Ge2Sc2Se2Te3 (Cm)

Ge2Sc2Se2Te3 was modelled from Ge2Sb2Se2Te3 (Cm; itself made from Ge2Sb2Te5 by substitution) by replacing Sb by Sc.

How was it computed?
VASP relaxed the cell in PBEsol, with PBE PAW potentials (Sc_sv, Ge_d, Se, Te), a 500 eV cutoff, Gaussian smearing of 0.02 eV. A copy was also relaxed with the machine-learned potential MACE-MPA-0.

Computing times, on virtual CPUs of a shared server
Method | k-points | One run
PBEsol (VASP) | 5×5×4 | 3.3 min on 2 CPUs
MACE-MPA-0 | n/a | under 1 s on 1 CPU
One run is the wall time to compute the 9-atom cell from scratch, at fixed geometry with those k-points, plus any analysis of its bands, orbitals and charges, which differs between methods.

Spin-orbit coupling is left out of the properties listed below, though the crystal holds Te. In PBEsol, the valence edge lies off the points of symmetry and was only roughly located, which at times puts the hole mass 10% or more off.

Where are the atoms?
Monoclinic, Cm (No. 8), with a = 12.676 Å, b = 5.680 Å, c = 9.037 Å, β = 134.1°
Ge 2a (0.4801, 0, 0.975), 2a (0.0947, 0, 0.804)
Se 2a (0.5930, 0, 0.778), 2a (0.2164, 0, 0.610)
Sc 2a (0.6943, 0, 0.598), 2a (0.3172, 0, 0.424)
Te 2a (0.7984, 0, 0.398), 2a (0.4044, 0, 0.205), 2a (0.0015, 0, 0.007)

What is known of its stability?
At 0 K, MACE-MPA-0 finds it unstable, with imaginary vibration at the zone centre (down to 52i cm⁻¹).

What does the calculation predict?
Band gap (eV): PBEsol gives 0.42
Formation energy (eV/atom): PBEsol gives −0.800, MACE-MPA-0 gives −0.799
Volume per atom (Å³): PBEsol gives 25.98, MACE-MPA-0 gives 27.68
Harmonic-mean electron mass (m_e): PBEsol gives 0.607
Harmonic-mean hole mass (m_e): PBEsol gives 0.22

In PBEsol the gap is indirect; the conduction edge is mainly Sc d.